Relaxed structures: RuAl2

One point defect at a time was put into strained RuAl2: Ru-on-Al antisite; Ru vacancy; Al-on-Ru antisite. The perfect cell has 27 atoms. Its lattice was held, and the atoms relaxed.

RuAl2 (I4/mmm), under -0.5% of biaxial strain in the (001) plane, relaxed in PBEsol (GPAW):
{"group": "I4/mmm", "cell": {"a": 3.111, "c": 8.463}, "sites": [["Al", "4e", 0, 0, 0.3413], ["Ru", "2a", 0, 0, 0]]}

A neutral Ru-on-Al antisite in RuAl2 (I4/mmm), under -0.5% of biaxial strain in the (001) plane, 27-atom cell, relaxed in PBEsol (GPAW):
{"group": "I4mm", "cell": {"a": 9.334, "c": 8.463}, "sites": [["Al", "2a", 0, 0, 0.0042], ["Al", "8c", 0.1537, 0.1537, 0.5204], ["Al", "8c", 0.1747, 0.1747, 0.8329], ["Al", "8d", 0, 0.315, 0.3154], ["Al", "8d", 0, 0.3473, 0.9999], ["Ru", "2a", 0, 0, 0.3415], ["Ru", "2a", 0, 0, 0.7001], ["Ru", "8c", 0.1694, 0.1694, 0.1422], ["Ru", "8d", 0, 0.335, 0.6778]]}

A neutral Ru vacancy in RuAl2 (I4/mmm), under -0.5% of biaxial strain in the (001) plane, 27-atom cell, relaxed in PBEsol (GPAW):
{"group": "I4/mmm", "cell": {"a": 9.334, "c": 8.463}, "sites": [["Al", "4e", 0, 0, 0.3496], ["Al", "16m", 0.1616, 0.1616, 0.1546], ["Al", "16n", 0, 0.3322, 0.3403], ["Ru", "8h", 0.1677, 0.1677, 0.5], ["Ru", "8i", 0, 0.3352, 0]]}

A neutral Al-on-Ru antisite in RuAl2 (I4/mmm), under -0.5% of biaxial strain in the (001) plane, 27-atom cell, relaxed in PBEsol (GPAW):
{"group": "I4/mmm", "cell": {"a": 9.334, "c": 8.463}, "sites": [["Al", "2a", 0, 0, 0], ["Al", "4e", 0, 0, 0.3459], ["Al", "16m", 0.17, 0.17, 0.1621], ["Al", "16n", 0, 0.3341, 0.3415], ["Ru", "8h", 0.1674, 0.1674, 0.5], ["Ru", "8i", 0, 0.329, 0]]}
